Relaxed structures: Mo2SeTe3

Sheets with different numbers of (001) layers were taken from layered Mo2SeTe3, stacked as in the bulk. Indices refer to the conventional cell of the ordered crystal (Pmn21). On the hexagonal axes of the simpler crystal in which Se and Te aren't told apart, (001) is of the type {0001}. Each sheet stands free in vacuum, and its atoms and in-plane lattice relaxed.

A sheet of Mo2SeTe3 (Pmn21), 1 layer, relaxed in rev-vdW-DF2 (Quantum ESPRESSO):
6
Lattice="6.0235 0 0 0 3.4813 0 0 0 16.6985" pbc="T T F"
Te 2.52 1.741 6.483
Se 5.541 0 6.718
Mo 3.567 0 8.317
Mo 0.482 1.741 8.319
Te 2.521 1.741 10.135
Te 5.543 0 10.198

A sheet of Mo2SeTe3 (Pmn21), 2 layers, relaxed in rev-vdW-DF2 (Quantum ESPRESSO):
12
Lattice="6.0278 0 0 0 3.4833 0 0 0 23.6378" pbc="T T F"
Te 2.525 1.742 6.466
Se 5.543 0 6.695
Mo 3.574 0 8.301
Mo 0.479 1.742 8.293
Te 2.517 1.742 10.113
Te 5.556 0 10.183
Te 3.503 0 13.448
Se 0.484 1.742 13.669
Mo 5.548 0 15.278
Mo 2.455 1.742 15.279
Te 3.505 0 17.093
Te 0.479 1.742 17.158
